DyInSe2 (R-3m)

This crystal was modelled from DyTlSe2 (R-3m) by replacing Tl by In.

Our DFT code relaxed the cell in PBEsol, with our DFT code's soft PAW datasets, plane waves to 420 eV, Gaussian smearing of 0.1 eV. That geometry also served for the hybrid HSE06 (our DFT code) and AM05+U (VASP; U = 6 eV on Dy f).

Computing times, on virtual CPUs of a shared AMD EPYC server
Method | k-points | One run
PBEsol (our DFT code) | 10×10×10 | 1.7 min on 2 CPUs
AM05+U (VASP) | 10×10×10 | not given
HSE06 (our DFT code) | 8×8×8 | 4.4 min on 12 CPUs
One run is the wall time to compute the 4-atom cell from scratch, at fixed geometry with those k-points, plus any analysis of its bands, orbitals and charges, which differs between methods.

PBEsol: Without U the 4f levels lie too near the Fermi level. HSE06: An open 4f shell can settle in one of several states, which need not be the lowest. AM05+U: An open 4f shell can settle in one of several states. HSE06 tends to make a metal's bands too wide and its moments too large, so a GGA is often nearer to measurement. The density of states is a broadened average over interpolated bands, and can be 20% or more from the value at the Fermi level itself. Bulk DyInSe2 was computed with parallel spins. At its relaxed geometry under PBEsol, the lower of two antiparallel starts ends within 15 meV per magnetic atom, so the true order is left open. A review of the runs doubts the spin moment per atom, band gap and density of states from AM05+U (VASP), as the run may have ended in a false, metastable or unconverged electronic or spin state.

{"space_group": "R-3m (No. 166, hexagonal axes)", "abc_angstrom": [4.079, 4.079, 22.363], "angles": [90, 90, 120], "sites": [["Se", "6c", 0, 0, 0.2388], ["Dy", "3b", 0, 0, 0.5], ["In", "3a", 0, 0, 0]]}

Method | Formation energy (eV/atom) | Spin moment per atom (μB) | Volume per atom (Å³) | Density of states at E_F (states/eV per atom)
PBEsol | −1.254 | 1.21 | 26.86 | 1.86
HSE06 | n/a | 1.21 | n/a | 0.88
AM05+U | n/a | 1.18 | n/a | 1.51

It has no band gap in PBEsol, and the states at the Fermi level are mainly Dy f. It has none in HSE06 either. In VASP, PBEsol gives a density of states at E_F of 2.01 states/eV per atom. The machine-learned potential MACE-MPA-0 disagrees on the volume per atom, giving 29.31 Å³. The hybrid HISS in our DFT code has no result, as its electronic state failed the program's own checks.

At 0 K, the machine-learned potential MACE-MPA-0 finds no imaginary vibration in a supercell of 16 atoms.